Crystal record: Pd3Cu3Sn2 (Pmm2)

Pd3Cu3Sn2 was derived from Ag3Cu3Sn2 (Pmm2; itself made from Cu3Sn by substitution) by replacing Ag by Pd.

How was it computed?
VASP relaxed the cell in PBEsol, with PBE PAW potentials (Cu, Pd, Sn_d), a 500 eV cutoff, Gaussian smearing of 0.1 eV. A copy was also relaxed with the machine-learned potential MACE-MPA-0.

Computing times, on virtual CPUs of a shared server
Method | k-points | One run
PBEsol (VASP) | 8×6×7 | 3 min on 2 CPUs
MACE-MPA-0 | n/a | under 1 s on 1 CPU
One run is the wall time to compute the 8-atom cell from scratch, at fixed geometry with those k-points, plus any analysis of its bands, orbitals and charges, which differs between methods.

The density of states is a broadened average over interpolated bands, and can be 20% or more from the value at the Fermi level itself.

Where are the atoms?
The crystal is orthorhombic (Pmm2). Its primitive cell in extended XYZ format, in Å:
8
Lattice="0 0 -4.3718 0 5.6636 0 4.7957 0 0" pbc="T T T"
Cu 0.79 4.206 0
Cu 0.79 1.458 0
Cu 3.259 2.832 0
Pd 1.549 0 -2.186
Pd 3.989 4.216 -2.186
Pd 3.989 1.447 -2.186
Sn 1.582 2.832 -2.186
Sn 3.236 0 0

What is known of its stability?
At 0 K, MACE-MPA-0 finds no imaginary vibration in a supercell of 64 atoms.

What does the calculation predict?
Formation energy (eV/atom): PBEsol gives −0.298, MACE-MPA-0 gives −0.272
Volume per atom (Å³): PBEsol gives 14.84, MACE-MPA-0 gives 15.55
Bulk modulus (GPa): MACE-MPA-0 gives 118
Density of states at E_F (states/eV per atom): PBEsol gives 0.38

It has no band gap in PBEsol.